Relaxed structures: Fe3PtNi3

In Fe3PtNi3, one Ni atom in 15 (next to 8 Fe and 4 Ni) was replaced by Mn, Cu or Pd. All runs used one cell of 35 atoms, in which the atoms and the lattice relaxed.

Fe3PtNi3 (I4mm), spin-polarized, relaxed in PBEsol:
{"group": "I4mm", "cell": {"a": 2.558, "c": 24.746}, "sites": [["Fe", "2a", 0, 0, 0.5716], ["Fe", "2a", 0, 0, 0.7088], ["Fe", "2a", 0, 0, 0.9986], ["Ni", "2a", 0, 0, 0.1399], ["Ni", "2a", 0, 0, 0.4311], ["Ni", "2a", 0, 0, 0.8635], ["Pt", "2a", 0, 0, 0.2864]]}

Mn substituting for Ni (next to 8 Fe and 4 Ni) in Fe3PtNi3 (I4mm), 1 in 15, spin-polarized, relaxed in PBEsol (doubtful):
{"group": "I4", "cell": {"a": 5.702, "c": 24.851}, "sites": [["Fe", "2a", 0, 0, 0.0909], ["Fe", "2a", 0, 0, 0.2284], ["Fe", "2a", 0, 0, 0.8013], ["Fe", "8c", 0.0994, 0.3001, 0.5908], ["Fe", "8c", 0.0994, 0.3005, 0.7284], ["Fe", "8c", 0.1001, 0.3002, 0.3016], ["Mn", "2a", 0, 0, 0.6607], ["Ni", "2a", 0, 0, 0.369], ["Ni", "2a", 0, 0, 0.9367], ["Ni", "8c", 0.0995, 0.3002, 0.1598], ["Ni", "8c", 0.0999, 0.2998, 0.869], ["Ni", "8c", 0.0999, 0.2999, 0.4366], ["Pt", "2a", 0, 0, 0.5137], ["Pt", "8c", 0.1002, 0.3, 0.0136]]}

Cu substituting for Ni (next to 8 Fe and 4 Ni) in Fe3PtNi3 (I4mm), 1 in 15, spin-polarized, relaxed in PBEsol:
{"group": "I4", "cell": {"a": 5.718, "c": 24.832}, "sites": [["Cu", "2a", 0, 0, 0.6596], ["Fe", "2a", 0, 0, 0.0909], ["Fe", "2a", 0, 0, 0.2287], ["Fe", "2a", 0, 0, 0.8016], ["Fe", "8c", 0.1002, 0.301, 0.7289], ["Fe", "8c", 0.1005, 0.2998, 0.3018], ["Fe", "8c", 0.1007, 0.3023, 0.5905], ["Ni", "2a", 0, 0, 0.369], ["Ni", "2a", 0, 0, 0.9365], ["Ni", "8c", 0.0992, 0.3, 0.16], ["Ni", "8c", 0.0998, 0.2998, 0.4365], ["Ni", "8c", 0.0999, 0.3, 0.869], ["Pt", "2a", 0, 0, 0.5135], ["Pt", "8c", 0.1002, 0.2999, 0.0132]]}

Pd substituting for Ni (next to 8 Fe and 4 Ni) in Fe3PtNi3 (I4mm), 1 in 15, spin-polarized, relaxed in PBEsol:
{"group": "I4", "cell": {"a": 5.739, "c": 24.876}, "sites": [["Fe", "2a", 0, 0, 0.0903], ["Fe", "2a", 0, 0, 0.2289], ["Fe", "2a", 0, 0, 0.8016], ["Fe", "8c", 0.1003, 0.2994, 0.3026], ["Fe", "8c", 0.103, 0.3069, 0.5894], ["Fe", "8c", 0.1046, 0.3065, 0.7304], ["Ni", "2a", 0, 0, 0.3692], ["Ni", "2a", 0, 0, 0.9361], ["Ni", "8c", 0.0946, 0.2985, 0.1599], ["Ni", "8c", 0.0993, 0.2994, 0.4362], ["Ni", "8c", 0.0996, 0.2993, 0.8691], ["Pd", "2a", 0, 0, 0.6605], ["Pt", "2a", 0, 0, 0.5138], ["Pt", "8c", 0.1003, 0.2998, 0.0123]]}
